Relaxed structures: Sc5In2N7

In Sc5In2N7, every In atom was replaced by Al, Ga or Y. Each began in the structure of Sc5In2N7, and the atoms and the lattice relaxed within its symmetry.

Sc5Al2N7 (C2/m), relaxed in PBEsol (VASP):
{"group": "C2/m", "cell": {"a": 13.559, "b": 3.082, "c": 7.556, "beta": 112.4}, "sites": [["Al", "4i", 0.1459, 0, 0.9287], ["N", "2a", 0, 0, 0], ["N", "4i", 0.0757, 0.5, 0.7267], ["N", "4i", 0.1432, 0, 0.4307], ["N", "4i", 0.2127, 0.5, 0.1242], ["Sc", "2c", 0, 0, 0.5], ["Sc", "4i", 0.0702, 0.5, 0.2094], ["Sc", "4i", 0.2158, 0.5, 0.6517]]}

Sc5Ga2N7 (C2/m), relaxed in PBEsol (VASP):
{"group": "C2/m", "cell": {"a": 13.693, "b": 3.125, "c": 7.585, "beta": 112.31}, "sites": [["Ga", "4i", 0.1443, 0, 0.9275], ["N", "2a", 0, 0, 0], ["N", "4i", 0.0727, 0.5, 0.7186], ["N", "4i", 0.1434, 0, 0.4302], ["N", "4i", 0.2128, 0.5, 0.1308], ["Sc", "2c", 0, 0, 0.5], ["Sc", "4i", 0.0704, 0.5, 0.2101], ["Sc", "4i", 0.2153, 0.5, 0.65]]}

Sc5Y2N7 (C2/m), held on the lattice of Sc5In2N7, relaxed in PBEsol (VASP):
{"group": "C2/m", "cell": {"a": 13.968, "b": 3.212, "c": 7.801, "beta": 111.92}, "sites": [["N", "2a", 0, 0, 0], ["N", "4i", 0.0679, 0.5, 0.7034], ["N", "4i", 0.1426, 0, 0.4275], ["N", "4i", 0.2147, 0.5, 0.1591], ["Sc", "2c", 0, 0, 0.5], ["Sc", "4i", 0.0732, 0.5, 0.2204], ["Sc", "4i", 0.2139, 0.5, 0.6357], ["Y", "4i", 0.1413, 0, 0.9267]]}
